Relaxed structures: Sc3FeO6

In Sc3FeO6, every O atom was replaced by S or Se. Each began in the structure of Sc3FeO6, and the atoms and the lattice relaxed within its symmetry.

Sc3FeO6 (R-3), spin-polarized, not the ground state, relaxed in r2SCAN:
{"group": "R-3", "cell": {"a": 8.81, "c": 10.27}, "sites": [["Fe", "3a", 0, 0, 0], ["Fe", "3b", 0, 0, 0.5], ["O", "18f", 0.0244, 0.2103, 0.4001], ["O", "18f", 0.0275, 0.1878, 0.8769], ["Sc", "18f", 0.0425, 0.2673, 0.2052]]}

Sc3FeO6 (R-3), spin-polarized, not the ground state, relaxed in PBEsol:
{"group": "R-3", "cell": {"a": 8.775, "c": 10.219}, "sites": [["Fe", "3a", 0, 0, 0], ["Fe", "3b", 0, 0, 0.5], ["O", "18f", 0.0244, 0.2108, 0.4001], ["O", "18f", 0.0278, 0.1883, 0.8767], ["Sc", "18f", 0.0428, 0.2674, 0.2047]]}

Sc3FeS6 (R-3), spin-polarized, relaxed in PBEsol:
{"group": "R-3", "cell": {"a": 10.2, "c": 12.617}, "sites": [["Fe", "3a", 0, 0, 0], ["Fe", "3b", 0, 0, 0.5], ["S", "18f", 0.0107, 0.1924, 0.3988], ["S", "18f", 0.0343, 0.1875, 0.8868], ["Sc", "18f", 0.0558, 0.2739, 0.2051]]}

Sc3FeSe6 (R-3), spin-polarized, relaxed in PBEsol:
{"group": "R-3", "cell": {"a": 10.722, "c": 13.475}, "sites": [["Fe", "3a", 0, 0, 0], ["Fe", "3b", 0, 0, 0.5], ["Sc", "18f", 0.058, 0.451, 0.8736], ["Se", "18f", 0.0053, 0.2012, 0.3957], ["Se", "18f", 0.0376, 0.1886, 0.8849]]}
